Monoclinic Na4CoSn2 from first principles

The starting structure is that of K4ZnBi2 (C2221), with Zn replaced by Co, K replaced by Na, and Bi replaced by Sn.

VASP relaxed the atoms and the lattice in PBE, with PBE PAW potentials (Na_pv, Co, Sn_d), a 520 eV cutoff, Gaussian smearing of 0.1 eV and 6×6×1 k-points along the computed cell's own vectors. The spins are collinear and spin–orbit coupling is left out, so no moment has an orbital part. An atom's moment is the part within a sphere round it, so the atoms' moments needn't add up to the cell's. In a test, such moments on V to Ni lay typically 0.2 to 0.4 μB from measured ordered moments. In a test, a search of spin orders like the one below ended with antiparallel spins for three in four known antiferromagnets, and with parallel ones for seven in eight ferromagnets.

Computing times, on virtual CPUs of a shared server
Method | k-points | Work | Runs | Total CPU time
PBE (VASP) | 6×6×1 | 1 cell of 28 atoms, relaxed | 14 | 17 h
A total includes any relaxation, mostly from another method's geometry, and further runs for band edges, spin states, other properties or references, whose cells and meshes can differ.

A machine-learned potential finds that the relaxed structure, once disturbed, distorts and gains about 22 meV per atom or more. The relaxed crystal lies within 0.1 Å of the higher symmetry Cmcm. In a test of crystals so near a higher symmetry, about one in twenty had stopped over 1 meV per atom short of its minimum. The PBE formation energy is against the pure elements, each relaxed by the same method, and has no fitted corrections. In a test on known compounds, such values lay typically 0.05 eV per atom from measured enthalpies, and over 0.18 in one case of ten.

The crystal is monoclinic (C2/m). Its 28-atom cell in JSON:
{"lattice_angstrom": [[2.8, -4.539, -0.0065], [2.8, 4.539, 0.0065], [0.0, 0.0415, 28.8371]], "species": ["Na", "Na", "Na", "Na", "Na", "Na", "Na", "Na", "Na", "Na", "Na", "Na", "Na", "Na", "Na", "Na", "Co", "Co", "Co", "Co", "Sn", "Sn", "Sn", "Sn", "Sn", "Sn", "Sn", "Sn"], "fractional": [[0.2082, 0.7918, 0.3209], [0.7918, 0.2082, 0.1791], [0.7888, 0.2112, 0.0701], [0.2112, 0.7888, 0.4299], [0.5, 0.5, 0.25], [0.5, 0.5, 0.0], [0.5516, 0.4484, 0.3757], [0.4484, 0.5516, 0.1243], [0.2082, 0.7918, 0.8209], [0.7918, 0.2082, 0.6791], [0.7888, 0.2112, 0.5701], [0.2112, 0.7888, 0.9299], [0.5, 0.5, 0.75], [0.5, 0.5, 0.5], [0.5516, 0.4484, 0.8757], [0.4484, 0.5516, 0.6243], [0.8928, 0.1072, 0.3746], [0.1072, 0.8928, 0.1254], [0.8928, 0.1072, 0.8746], [0.1072, 0.8928, 0.6254], [0.8704, 0.1296, 0.2884], [0.1296, 0.8704, 0.2116], [0.1237, 0.8763, 0.0392], [0.8763, 0.1237, 0.4608], [0.8704, 0.1296, 0.7884], [0.1296, 0.8704, 0.7116], [0.1237, 0.8763, 0.5392], [0.8763, 0.1237, 0.9608]]}

Spin moments in μB, in the same order of atoms:
PBE: 0.00 0.00 0.00 0.00 0.01 0.00 −0.01 −0.01 0.00 0.00 0.00 0.00 −0.01 0.00 0.01 0.01 1.47 1.47 −1.47 −1.47 −0.03 −0.03 0.01 0.01 0.03 0.03 −0.01 −0.01

Net spin moment of the 28-atom cell: PBE gives 0.00 μB
Formation energy: PBE gives 0.092 eV/atom
Volume: PBE gives 26.18 Å³ per atom

In PBE the state given has antiparallel spins that cancel, and no gap or one of under 0.1 eV. Its spins started with sizes of 2.5 μB on Co. The cell was doubled to hold this order. The crystal was first relaxed from a start with parallel spins, and two other patterns of signs were then tried at that geometry. The lower lay 8 meV per atom of Co below the first state, so it was relaxed in its turn and is the one given. The first had parallel spins, with a net moment of 4.93 μB for this cell. So small a difference leaves the true order open. The relaxation kept the symmetry of the atoms and their starting spins. Any distortions of under 0.02 Å were then averaged out. The crystal started in the space group C2221 and ended in C2/m. That change may belong to this one state at 0 K, and need not be seen in a sample.

As the formation energy is positive, the crystal is unstable against its elements in this method.